Relaxed structures: Ca2LaRuO6

In Ca2LaRuO6, one Ca atom in 8 (6-fold site) was replaced by Na or Sr. All runs used one cell of 40 atoms, in which the atoms and the lattice relaxed.

Ca2LaRuO6 (Pc), spin-polarized, not the ground state, relaxed in HSE06:
{"group": "Pc", "cell": {"a": 5.593, "b": 5.841, "c": 9.792, "beta": 124.62}, "sites": [["Ca", "2a", 0.0001, 0.1925, 0.9986], ["Ca", "2a", 0.736, 0.2457, 0.2514], ["La", "2a", 0.4747, 0.3051, 0.5052], ["O", "2a", 0.0064, 0.4305, 0.8036], ["O", "2a", 0.1266, 0.025, 0.3181], ["O", "2a", 0.3459, 0.4729, 0.1882], ["O", "2a", 0.4672, 0.0693, 0.7021], ["O", "2a", 0.5752, 0.2948, 0.9793], ["O", "2a", 0.9033, 0.2012, 0.5253], ["Ru", "2a", 0.2377, 0.2497, 0.7535]]}

Ca2LaRuO6 (Pc), spin-polarized, not the ground state, relaxed in HISS:
{"group": "Pc", "cell": {"a": 5.584, "b": 5.821, "c": 9.767, "beta": 124.71}, "sites": [["Ca", "2a", 0.7359, 0.246, 0.2515], ["Ca", "2a", 0.9998, 0.1931, 0.9988], ["La", "2a", 0.475, 0.3043, 0.5049], ["O", "2a", 0.0068, 0.4301, 0.8029], ["O", "2a", 0.1251, 0.024, 0.317], ["O", "2a", 0.347, 0.4739, 0.1895], ["O", "2a", 0.4665, 0.0689, 0.7029], ["O", "2a", 0.5733, 0.2934, 0.9789], ["O", "2a", 0.9058, 0.202, 0.5257], ["Ru", "2a", 0.2377, 0.2492, 0.7535]]}

Na substituting for Ca (6-fold site) in Ca2LaRuO6 (Pc), 1 in 8, spin-polarized, not the ground state, relaxed in r2SCAN:
40
Lattice="-5.5862 5.8543 0.019 5.5755 5.8442 0.0068 5.5603 -0.0228 -8.0471" pbc="T T T"
Ca 5.561 1.092 -8.005
La 8.201 4.076 -7.991
Ca 5.593 6.929 -8.009
La 2.59 3.947 -7.914
O 4.886 4.63 -7.851
O 4.909 10.502 -7.841
O 6.421 2.733 -6.5
O 6.397 8.58 -6.48
O 1.486 5.414 -6.374
O 7.04 5.424 -6.396
Ru 5.471 4.384 -6.006
Ca 2.671 7.287 -5.988
Na 8.271 7.257 -6.029
Ru 5.467 10.218 -5.982
O 3.882 3.352 -5.605
O 3.863 9.189 -5.608
O -1.072 5.976 -5.5
O 4.492 6.01 -5.526
O 0.511 4.109 -4.159
O 6.094 4.151 -4.172
Ca 2.776 10.618 -4.094
Ca 2.772 4.731 -4.019
La 5.494 7.594 -4.019
La -0.292 7.652 -4.008
O 2.166 1.173 -3.795
O 2.021 7.018 -3.818
O 3.651 3.108 -2.476
O 4.24 6.219 -2.467
O 3.634 8.917 -2.544
O -1.293 6.265 -2.34
Ca -0.119 4.388 -1.992
Ca 5.511 4.405 -1.995
Ru 2.688 7.303 -2
Ru 2.703 1.449 -1.946
O 1.103 2.494 -1.562
O 1.704 5.683 -1.473
O 1.128 8.366 -1.522
O -3.849 5.699 -1.394
O 3.344 7.522 -0.198
O -2.242 7.599 -0.112

Na substituting for Ca (6-fold site) in Ca2LaRuO6 (Pc), 1 in 8, spin-polarized, not the ground state, relaxed in PBEsol:
40
Lattice="-5.5439 5.8354 0.0205 5.533 5.825 0.0077 5.5185 -0.0245 -7.9993" pbc="T T T"
Ca 5.526 1.085 -7.963
Ca 5.555 6.9 -7.969
La 2.566 3.922 -7.862
La 8.126 4.042 -7.94
O 4.842 4.619 -7.807
O 4.855 10.477 -7.793
O 6.372 2.716 -6.468
O 6.345 8.547 -6.455
O 7.003 5.391 -6.356
O 1.484 5.389 -6.338
Ru 5.428 4.366 -5.97
Na 8.209 7.225 -5.995
Ca 2.649 7.256 -5.951
Ru 5.425 10.182 -5.945
O 3.841 3.338 -5.569
O 3.827 9.15 -5.572
O 4.461 5.991 -5.481
O -1.058 5.952 -5.442
O 0.521 4.083 -4.132
O 6.051 4.124 -4.142
Ca 2.752 10.579 -4.08
Ca 2.757 4.72 -3.999
La -0.297 7.641 -3.98
La 5.438 7.585 -3.991
O 2.136 1.157 -3.768
O 1.991 6.987 -3.796
O 3.617 8.888 -2.551
O 3.623 3.1 -2.47
O 4.216 6.201 -2.459
O -1.271 6.254 -2.319
Ca -0.119 4.38 -1.984
Ca 5.468 4.395 -1.979
Ru 2.669 7.282 -1.989
Ru 2.682 1.446 -1.934
O 1.09 2.493 -1.546
O 1.118 8.349 -1.508
O -3.817 5.681 -1.365
O 1.693 5.668 -1.445
O 3.337 7.516 -0.198
O -2.216 7.584 -0.106

Na substituting for Ca (6-fold site) in Ca2LaRuO6 (Pc), 1 in 8, spin-polarized, not the ground state, relaxed in HSE06:
40
Lattice="-5.6009 5.8648 0.0289 5.5567 5.8228 0.0095 5.5635 -0.0473 -8.0447" pbc="T T T"
Ca 5.626 1.055 -7.984
La 8.182 4.017 -7.973
Ca 5.532 6.912 -7.995
La 2.551 3.96 -7.864
O 4.867 4.581 -7.853
O 4.86 10.478 -7.813
O 6.422 2.71 -6.489
O 6.374 8.555 -6.469
O 1.463 5.405 -6.357
O 7.033 5.378 -6.402
Na 8.253 7.208 -6.056
Ru 5.458 4.352 -6.013
Ru 5.428 10.184 -5.96
Ca 2.651 7.263 -5.945
O 3.867 3.319 -5.614
O 3.841 9.153 -5.586
O -1.089 5.957 -5.471
O 4.482 5.98 -5.535
O 0.507 4.084 -4.152
O 6.062 4.116 -4.176
Ca 2.712 10.606 -4.147
Ca 2.782 4.685 -4.023
La 5.528 7.549 -4.047
La -0.389 7.659 -4.014
O 2.192 1.148 -3.781
O 1.981 7.014 -3.736
O 3.586 8.845 -2.57
O 3.653 3.083 -2.474
O 4.207 6.21 -2.505
O -1.293 6.288 -2.283
Ca -0.127 4.393 -1.998
Ca 5.498 4.392 -1.987
Ru 2.684 7.303 -1.997
Ru 2.704 1.438 -1.928
O 1.109 2.492 -1.571
O 1.722 5.72 -1.474
O 1.166 8.385 -1.465
O -3.863 5.713 -1.352
O 3.344 7.487 -0.271
O -2.291 7.61 -0.081

Na substituting for Ca (6-fold site) in Ca2LaRuO6 (Pc), 1 in 8, spin-polarized, not the ground state, relaxed in HISS:
40
Lattice="-5.5919 5.8432 0.0334 5.5468 5.8003 0.0062 5.5597 -0.0485 -8.0186" pbc="T T T"
Ca 5.622 1.053 -7.956
La 8.172 4.015 -7.955
Ca 5.527 6.887 -7.977
La 2.555 3.955 -7.832
O 4.877 4.55 -7.826
O 4.866 10.435 -7.782
O 6.413 2.703 -6.453
O 7.014 5.361 -6.37
O 6.366 8.527 -6.444
O 1.455 5.387 -6.327
Ru 5.45 4.337 -5.993
Na 8.242 7.181 -6.035
Ca 2.649 7.238 -5.921
Ru 5.42 10.146 -5.941
O 3.868 3.308 -5.603
O 3.844 9.119 -5.572
O -1.087 5.928 -5.456
O 4.471 5.948 -5.528
O 6.042 4.113 -4.165
O 0.499 4.069 -4.143
Ca 2.704 10.565 -4.14
Ca 2.772 4.662 -4.003
La 5.532 7.508 -4.045
La -0.381 7.623 -3.995
O 2.211 1.148 -3.763
O 1.987 6.977 -3.713
O 3.577 8.801 -2.561
O 3.648 3.068 -2.451
O 4.201 6.194 -2.489
O -1.293 6.266 -2.256
Ca -0.121 4.377 -1.994
Ca 5.49 4.376 -1.981
Ru 2.687 7.28 -1.995
Ru 2.704 1.432 -1.918
O 1.115 2.48 -1.572
O 1.717 5.7 -1.484
O 1.174 8.352 -1.475
O -3.855 5.697 -1.348
O 3.318 7.43 -0.281
O -2.298 7.579 -0.078

Sr substituting for Ca (6-fold site) in Ca2LaRuO6 (Pc), 1 in 8, spin-polarized, not the ground state, relaxed in r2SCAN:
40
Lattice="-5.6057 5.904 -0.0026 5.6135 5.9114 -0.0184 5.5914 0.0181 -8.1207" pbc="T T T"
La 8.188 4.078 -8.096
La 2.659 4.174 -8.096
O 4.984 4.722 -7.945
O 4.822 10.736 -7.91
O 6.437 8.755 -6.761
O 6.422 2.745 -6.535
O 1.471 5.52 -6.517
O 7.16 5.378 -6.415
Ru 5.508 4.439 -6.059
Ca 2.699 7.366 -6.075
Sr 8.331 7.376 -6.133
Ru 5.517 10.347 -6.09
O 3.883 3.481 -5.656
O 3.939 9.262 -5.672
O 4.569 6.111 -5.608
O -1.033 6.007 -5.385
O 0.619 4.089 -4.261
O 6.091 4.191 -4.197
Ca 2.834 4.811 -4.05
Ca 2.777 10.652 -4.138
La -0.156 7.742 -3.977
La 5.413 7.717 -4.034
O 2.107 7.089 -3.886
O 2.101 1.142 -3.802
O 3.698 9.043 -2.621
O 3.67 3.12 -2.505
O 4.283 6.309 -2.475
O -1.284 6.342 -2.331
Ca -0.07 4.459 -2.072
Ru 2.7 1.47 -1.991
Ca 5.498 4.473 -1.989
Ru 2.727 7.408 -2.036
O 1.112 2.546 -1.597
O 1.131 8.469 -1.649
O 1.735 5.796 -1.469
O -3.906 5.763 -1.448
O 3.438 7.737 -0.27
Ca -0.051 7.042 -0.107
O -2.3 7.635 -0.139
Ca 0.064 1.131 -0.026

Sr substituting for Ca (6-fold site) in Ca2LaRuO6 (Pc), 1 in 8, spin-polarized, not the ground state, relaxed in PBEsol:
40
Lattice="-5.5617 5.8791 -0.0028 5.5695 5.8867 -0.0185 5.5476 0.0185 -8.0689" pbc="T T T"
La 2.636 4.143 -8.04
La 8.112 4.05 -8.045
O 4.945 4.711 -7.898
O 4.769 10.697 -7.86
O 6.395 8.718 -6.737
O 6.372 2.727 -6.5
O 1.466 5.496 -6.482
O 7.124 5.338 -6.359
Sr 8.264 7.336 -6.097
Ru 5.474 10.302 -6.053
Ru 5.465 4.418 -6.02
Ca 2.679 7.33 -6.036
O 3.84 3.46 -5.625
O 4.537 6.085 -5.558
O 3.909 9.21 -5.63
O -1.025 5.979 -5.335
O 0.627 4.063 -4.233
O 6.041 4.161 -4.163
Ca 2.75 10.603 -4.124
Ca 2.82 4.792 -4.03
La -0.163 7.722 -3.95
La 5.364 7.699 -4.003
O 2.08 7.053 -3.864
O 2.075 1.131 -3.782
O 3.671 9.011 -2.613
O 3.641 3.115 -2.496
O 4.257 6.287 -2.461
O -1.258 6.329 -2.311
Ca -0.07 4.45 -2.065
Ru 2.678 1.467 -1.979
Ca 5.453 4.459 -1.972
Ru 2.705 7.38 -2.024
O 1.093 2.542 -1.589
O 1.115 8.442 -1.639
O -3.871 5.737 -1.428
O 1.723 5.773 -1.445
O 3.42 7.713 -0.265
Ca -0.054 7.019 -0.122
O -2.279 7.616 -0.133
Ca 0.07 1.123 -0.03

Sr substituting for Ca (6-fold site) in Ca2LaRuO6 (Pc), 1 in 8, spin-polarized, not the ground state, relaxed in HSE06:
40
Lattice="-5.5962 5.8875 -0.0041 5.6037 5.8947 -0.0173 5.5799 0.0183 -8.1143" pbc="T T T"
La 8.177 4.073 -8.089
La 2.641 4.157 -8.085
O 4.953 4.717 -7.922
O 4.818 10.701 -7.893
O 6.431 8.743 -6.751
O 6.417 2.757 -6.544
O 1.465 5.493 -6.504
O 7.132 5.363 -6.42
Ru 5.498 4.426 -6.056
Ca 2.695 7.342 -6.075
Sr 8.312 7.35 -6.119
Ru 5.507 10.318 -6.084
O 3.894 3.459 -5.655
O 3.946 9.236 -5.671
O 4.565 6.081 -5.584
O -1.026 5.986 -5.389
O 0.604 4.075 -4.266
O 6.081 4.165 -4.21
Ca 2.824 4.788 -4.059
Ca 2.772 10.61 -4.138
La -0.157 7.718 -3.974
La 5.397 7.697 -4.026
O 2.1 7.068 -3.873
O 2.087 1.137 -3.783
O 3.693 9 -2.619
O 3.666 3.098 -2.511
O 4.268 6.301 -2.467
O -1.29 6.334 -2.335
Ca -0.074 4.451 -2.064
Ru 2.696 1.468 -1.989
Ca 5.491 4.467 -1.994
Ru 2.72 7.385 -2.034
O 1.14 8.446 -1.655
O 1.126 2.543 -1.593
O 1.737 5.786 -1.466
O -3.889 5.757 -1.437
O 3.412 7.713 -0.275
O -2.296 7.629 -0.153
Ca -0.05 7.036 -0.111
Ca 0.056 1.139 -0.028

Sr substituting for Ca (6-fold site) in Ca2LaRuO6 (Pc), 1 in 8, spin-polarized, not the ground state, relaxed in HISS:
40
Lattice="-5.5903 5.8661 -0.0008 5.5972 5.8726 -0.0176 5.5764 0.0159 -8.0843" pbc="T T T"
La 2.643 4.142 -8.056
La 8.174 4.059 -8.061
O 4.961 4.689 -7.89
O 4.827 10.654 -7.861
O 6.423 8.713 -6.711
O 6.41 2.749 -6.506
O 1.454 5.474 -6.474
O 7.116 5.347 -6.395
Sr 8.304 7.324 -6.095
Ru 5.501 10.282 -6.061
Ru 5.494 4.412 -6.033
Ca 2.694 7.313 -6.049
O 3.946 9.205 -5.656
O 3.898 3.45 -5.635
O 4.562 6.055 -5.577
O -1.026 5.96 -5.377
O 0.593 4.068 -4.251
O 6.069 4.161 -4.198
Ca 2.77 10.571 -4.117
Ca 2.814 4.761 -4.03
La -0.153 7.685 -3.964
La 5.398 7.661 -4.016
O 2.109 7.045 -3.853
O 2.097 1.138 -3.768
O 3.687 8.96 -2.598
O 3.665 3.08 -2.491
O 4.255 6.274 -2.454
O -1.299 6.305 -2.323
Ca -0.076 4.431 -2.053
Ru 2.695 1.458 -1.981
Ca 5.487 4.448 -1.986
Ru 2.718 7.354 -2.025
O 1.136 2.533 -1.594
O 1.148 8.412 -1.648
O 1.735 5.767 -1.469
O -3.887 5.741 -1.438
O 3.401 7.675 -0.275
O -2.301 7.59 -0.152
Ca -0.05 7.009 -0.099
Ca 0.053 1.139 -0.025
